Trigonal Co2Ni2CuPd from first principles

Co2Ni2CuPd was modelled from CoNiCu (P3m1; itself made from Cu by substitution) by making a 1 + 1 superlattice of Cu and Pd (0001) planes.

How was it computed?
PBE: plane-wave DFT (VASP), gave the structure
PET-OMat-S: machine-learned potential, relaxed for itself
r2SCAN: meta-GGA DFT (VASP), at the PBE geometry

Computing times, on virtual CPUs of a shared server
Method | k-points | One run
PBE (VASP) | 16×16×3 | 2.9 min on 6 CPUs
r2SCAN (VASP) | 16×16×3 | 15 min on 6 CPUs
PET-OMat-S | n/a | under 1 s on 1 CPU
One run is the wall time to compute the 6-atom cell from scratch, at fixed geometry with those k-points, plus any analysis of its bands, orbitals and charges, which differs between methods.

The density of states is a broadened average over interpolated bands, and can be 20% or more from the value at the Fermi level itself. The spins were started parallel, and another order may lie lower.

Where are the atoms?
The crystal is trigonal (P3m1). Its primitive cell in extended XYZ format, in Å:
6
Lattice="2.5782 0 0 -1.2891 2.2328 0 0 0 12.4789" pbc="T T T"
Co 0 0 6.239
Co 0 0 12.345
Ni 1.289 0.744 4.3
Ni 1.289 0.744 10.395
Pd 0 1.489 2.071
Cu 0 1.489 8.325

What does the calculation predict?
Formation energy (eV/atom): PBE gives 0.082, PET-OMat-S gives 0.078
Spin moment per atom (μB): PBE gives 0.83, r2SCAN gives 0.92
Volume per atom (Å³): PBE gives 11.97, PET-OMat-S gives 11.88
Bulk modulus (GPa): PET-OMat-S gives 176
Density of states within 0.4 eV of E_F (states/eV per atom): PBE gives 1.18, r2SCAN gives 0.98

It has no band gap in PBE, and the states at the Fermi level are mainly Co d and Ni d.

What is known of its stability?
At 0 K, PET-OMat-S finds no imaginary vibration at the zone centre. In PBE it is unstable against its elements.